Relaxed structures: HfMo2O8

In HfMo2O8, a fraction x of the Hf atoms was replaced by Zr. Every composition used one cell of 22 atoms with 2 of these sites, and the atoms and the lattice relaxed.

HfMo2O8 (C2/c), relaxed in HSE06 (VASP):
{"group": "C2/c", "cell": {"a": 11.337, "b": 7.958, "c": 7.431, "beta": 122.29}, "sites": [["Hf", "4e", 0, 0.0188, 0.75], ["Mo", "8f", 0.2153, 0.2783, 0.2577], ["O", "8f", 0.0933, 0.113, 0.0791], ["O", "8f", 0.1276, 0.458, 0.1674], ["O", "8f", 0.1472, 0.1987, 0.7862], ["O", "8f", 0.1546, 0.1617, 0.438]]}

HfMo2O8 (C2/c), relaxed in r2SCAN (VASP):
{"group": "C2/c", "cell": {"a": 11.473, "b": 7.829, "c": 7.428, "beta": 122.3}, "sites": [["Hf", "4e", 0, 0.0186, 0.75], ["Mo", "8f", 0.219, 0.2778, 0.2573], ["O", "8f", 0.0922, 0.1126, 0.0791], ["O", "8f", 0.1356, 0.4654, 0.1627], ["O", "8f", 0.1442, 0.2035, 0.7881], ["O", "8f", 0.1528, 0.1649, 0.4377]]}

HfZrMo4O16 (C2), relaxed in PBEsol (Quantum ESPRESSO):
{"group": "C2", "cell": {"a": 11.464, "b": 7.817, "c": 7.413, "beta": 122.1}, "sites": [["Hf", "2a", 0, 0.9815, 0], ["Mo", "4c", 0.2188, 0.7226, 0.5078], ["Mo", "4c", 0.2192, 0.2771, 0.0085], ["O", "4c", 0.0919, 0.1129, 0.8306], ["O", "4c", 0.0922, 0.8866, 0.3285], ["O", "4c", 0.1364, 0.5343, 0.4129], ["O", "4c", 0.1365, 0.4653, 0.915], ["O", "4c", 0.1438, 0.7965, 0.0367], ["O", "4c", 0.1447, 0.2062, 0.5386], ["O", "4c", 0.1533, 0.1641, 0.1886], ["O", "4c", 0.1536, 0.8341, 0.6885], ["Zr", "2b", 0, 0.0193, 0.5]]}

ZrMo2O8 (C2/c), relaxed in HSE06 (VASP):
{"group": "C2/c", "cell": {"a": 11.385, "b": 8.012, "c": 7.48, "beta": 122.34}, "sites": [["Mo", "8f", 0.2144, 0.2784, 0.2587], ["O", "8f", 0.0941, 0.1142, 0.0798], ["O", "8f", 0.1262, 0.4564, 0.1693], ["O", "8f", 0.1491, 0.1988, 0.7859], ["O", "8f", 0.1553, 0.1616, 0.4385], ["Zr", "4e", 0, 0.0199, 0.75]]}

ZrMo2O8 (C2/c), relaxed in PBEsol (Quantum ESPRESSO):
{"group": "C2/c", "cell": {"a": 11.481, "b": 7.841, "c": 7.433, "beta": 122.1}, "sites": [["Mo", "8f", 0.2186, 0.2774, 0.2585], ["O", "8f", 0.0925, 0.1135, 0.0799], ["O", "8f", 0.1358, 0.4648, 0.1648], ["O", "8f", 0.1451, 0.2051, 0.7876], ["O", "8f", 0.1536, 0.1651, 0.4388], ["Zr", "4e", 0, 0.0193, 0.75]]}
